Computed properties of BiAsS3 (Pmn21)

This crystal was built from Sb2S3 (Pnma) by replacing Sb by As, then replacing 50% of the As by Bi in an ordered pattern.

Method
r2SCAN+D3(BJ): meta-GGA DFT (our DFT code), gave the structure
HSE06+D3(BJ): hybrid DFT (VASP), at the r2SCAN+D3(BJ) geometry
rVV10: plane-wave DFT (our DFT code), relaxed for itself

Computing times, on virtual CPUs of a shared AMD EPYC server
Method | k-points | One run
r2SCAN+D3(BJ) (our DFT code) | 2×6×2 | 96 s on 1 CPU
r2SCAN+D3(BJ) (VASP) | 2×6×2 | not given
rVV10 (our DFT code) | 2×6×2 | 60 s on 1 CPU
r2SCAN+D3(BJ)-ATM (our DFT code) | 2×6×2 | 80 s on 1 CPU
DSH (VASP) | 1×3×1 | not given
HSE06+D3(BJ) (VASP) | 1×3×1 | not given
One run is the wall time to compute the 20-atom cell from scratch, at fixed geometry with those k-points, plus any analysis of its bands, orbitals and charges, which differs between methods. One run of DSH (VASP) leaves out the run for its permittivity.

A machine-learned potential finds that this structure, once disturbed, distorts and gains at least 24 meV per atom. Spin-orbit coupling is left out of the properties listed below, though the crystal holds Bi. The formation energy's elemental references include the S8 molecule.

Structure
Orthorhombic, Pmn21 (No. 31), with a = 3.736 Å, b = 11.689 Å, c = 10.990 Å
S 2a (0, 0.7003, 0.6190), 2a (0, 0.2220, 0.8425), 2a (0, 0.5289, 0.2910), 2a (0, 0.0599, 0.1752), 2a (0, 0.3806, 0.5593), 2a (0, 0.8807, 0.9481)
As 2a (0, 0.7024, 0.1949), 2a (0, 0.8814, 0.5498)
Bi 2a (0, 0.2395, 0.3543), 2a (0, 0.4149, 0.9662)

Stability
At 0 K, r2SCAN+D3(BJ) finds it unstable, with imaginary vibration at the zone centre (down to 108i cm⁻¹).

Properties
Method | Band gap (eV) | Formation energy (eV/atom) | Volume per atom (Å³) | Harmonic-mean electron mass (m_e)
r2SCAN+D3(BJ) | 1.25 | −0.311 | 24.00 | n/a
HSE06+D3(BJ) | 1.72 | n/a | n/a | n/a
rVV10 | 1.02 | −0.327 | 24.87 | 0.437

In r2SCAN+D3(BJ) the gap is direct; the valence edge is mainly S p; the conduction edge is mainly As p and S p. VdW-DF2 in the program VASP disagrees on the volume per atom, giving 27.68 Å³. The machine-learned potential PET-OMAD-S+D3(BJ) disagrees on the volume per atom, giving 21.32 Å³.